Orthorhombic TiSiC2 from first principles

This crystal was built from TiSiC2 (R3m; itself made from SiC by substitution) by rearranging the Si and Ti atoms into a pattern of space group P1.

Structure relaxed by PBEsol in our DFT code. Also run on that structure: the hybrid PBE0 (our DFT code). Relaxed separately: the machine-learned potential PET-OMAD-S.

Computing times, on virtual CPUs of a shared Intel Xeon (Granite Rapids) server
Method | k-points | One run
PBEsol (our DFT code) | 5×5×5 | 2.9 min on 1 CPU
GLLB-SC (GPAW) | 5×5×5 | not given
PBE0 (our DFT code) | 3×3×3 | 6.6 min on 2 CPUs
PET-OMAD-S | n/a | under 1 s on 1 CPU
One run is the wall time to compute the 16-atom cell from scratch, at fixed geometry with those k-points, plus any analysis of its bands, orbitals and charges, which differs between methods.

The formation energy's elemental references include diamond-cubic C.

Band gap (eV): PBEsol gives 1.11, PBE0 gives 2.94
Formation energy (eV/atom): PBEsol gives −0.059, PET-OMAD-S gives −0.056
Volume per atom (Å³): PBEsol gives 11.60, PET-OMAD-S gives 11.65
Bulk modulus (GPa): PBEsol gives 189, PET-OMAD-S gives 182

In PBEsol the gap is indirect; the valence edge is mainly C p and Ti d; the conduction edge is mainly Ti d.

At 0 K, PBEsol finds no imaginary vibration at the zone centre. In PBEsol another ordering, of space group R3m, lies 28 meV/atom lower.

The crystal is orthorhombic (Ima2). Its primitive cell in extended XYZ format, in Å:
16
Lattice="-6.383 -0.0724 0.0225 3.1289 -5.5639 -0.0224 -3.1894 1.8415 5.2076" pbc="T T T"
C -4.746 -0.928 5.169
C 0.021 -5.544 0.02
C -1.682 -0.98 5.175
C -0.06 -0.055 0.047
C -6.408 -1.864 2.594
C -1.602 0.835 2.565
C -3.204 -1.818 2.651
C -4.793 0.784 2.647
Si -0.024 -1.865 0.645
Si 1.554 -4.633 0.637
Si -4.815 -0.999 3.263
Si -1.619 -0.944 3.248
Ti -3.219 -1.878 0.645
Ti -1.662 -4.677 0.636
Ti -3.257 -3.756 3.24
Ti -0.076 -3.735 3.227